Relaxed structures: WMoC2

Films of WMoC2 with (10-10) faces were cut to different thicknesses. Each has the bulk's composition, and bare surfaces. The in-plane lattice was held at the bulk's, and all atoms relaxed.

WMoC2 (P-3m1), relaxed in PBE (VASP):
{"group": "P-3m1", "cell": {"a": 2.92, "c": 5.732}, "sites": [["C", "2d", "1/3", "2/3", 0.7492], ["Mo", "1a", 0, 0, 0], ["W", "1b", 0, 0, 0.5]]}

The (10-10) surface of WMoC2 (P-3m1), 5.1 Å film, relaxed in PBE (VASP):
8
Lattice="2.9201 0 0 0 5.7318 0 0 0 17.2149" pbc="T T F"
C 0 4.293 6.726
W 1.46 2.943 7.411
Mo 1.46 5.645 7.387
C 0 1.438 8.143
C 1.46 4.294 9.072
Mo 0 0.086 9.828
W 0 2.788 9.804
C 1.46 1.439 10.489

The (10-10) surface of WMoC2 (P-3m1), 7.6 Å film, relaxed in PBE (VASP):
12
Lattice="2.9201 0 0 0 5.7318 0 0 0 19.7438" pbc="T T F"
C 0 4.295 6.745
W 1.46 2.931 7.392
Mo 1.46 5.667 7.384
C 0 1.446 8.15
C 1.46 4.295 9.013
Mo 0 0 9.872
W 0 2.866 9.872
C 1.46 1.437 10.731
C 0 4.286 11.594
Mo 1.46 0.064 12.36
W 1.46 2.801 12.352
C 0 1.437 12.999

The (10-10) surface of WMoC2 (P-3m1), 10.1 Å film, relaxed in PBE (VASP):
16
Lattice="2.9201 0 0 0 5.7318 0 0 0 22.2727" pbc="T T F"
C 0 4.296 6.755
W 1.46 2.932 7.4
Mo 1.46 5.667 7.392
C 0 1.447 8.126
C 1.46 4.296 9.024
Mo 0 0.017 9.866
W 0 2.85 9.872
C 1.46 1.437 10.741
C 0 4.295 11.532
W 1.46 2.881 12.401
Mo 1.46 5.714 12.406
C 0 1.436 13.248
C 1.46 4.285 14.147
Mo 0 0.064 14.881
W 0 2.8 14.873
C 1.46 1.436 15.518
